Monoclinic RuCo3 from first principles

RuCo3 was built from FeCo3 (C2/m; itself made from Co by substitution) by replacing Fe by Ru.

PBE: plane-wave DFT (VASP), gave the structure
PET-OMat-S: machine-learned potential, relaxed for itself
r2SCAN: meta-GGA DFT (VASP), at the PBE geometry
PBEsol: plane-wave DFT (Quantum ESPRESSO), at the PBE geometry

Computing times, on virtual CPUs of a shared server
Method | k-points | One run
PBE (VASP) | 15×15×9 | not given
PBEsol (Quantum ESPRESSO) | 15×15×9 | 3.1 min on 12 CPUs
r2SCAN (VASP) | 15×15×9 | not given
PET-OMat-S | n/a | under 1 s on 1 CPU
One run is the wall time to compute the 4-atom cell from scratch, at fixed geometry with those k-points, plus any analysis of its bands, orbitals and charges, which differs between methods.

The density of states is a broadened average over interpolated bands, and can be 20% or more from the value at the Fermi level itself. The Fermi velocity is from interpolated bands, which at times puts it 10 to 20% too low. The spins were started parallel, and another order may lie lower.

data_RuCo3
_symmetry_space_group_name_H-M 'C2/m'
_symmetry_Int_Tables_number 12
_cell_length_a 8.399
_cell_length_b 2.55
_cell_length_c 4.405
_cell_angle_alpha 90
_cell_angle_beta 100.24
_cell_angle_gamma 90
loop_
_atom_site_label
_atom_site_fract_x
_atom_site_fract_y
_atom_site_fract_z
Ru1 0 0.5 0.5
Co1 0 0 0
Co2 0.7476 0 0.2411

At 0 K, PET-OMat-S finds no imaginary vibration in a supercell of 32 atoms. In PBE it is unstable against its elements.

Property | PBE | PET-OMat-S | r2SCAN | PBEsol
Formation energy (eV/atom) | 0.150 | 0.145 | n/a | n/a
Spin moment per atom (μB) | 1.04 | n/a | 1.65 | 1.16
Volume per atom (Å³) | 11.61 | 11.63 | n/a | n/a
Bulk modulus (GPa) | n/a | 144 | n/a | n/a
Density of states at E_F (states/eV per atom) | 1.67 | n/a | 0.72 | 1.59
Mean Fermi velocity (10⁵ m/s) | 2.4 | n/a | 3.7 | 2.5

It has no band gap in PBE, and the states at the Fermi level are mainly Co d and Ru d.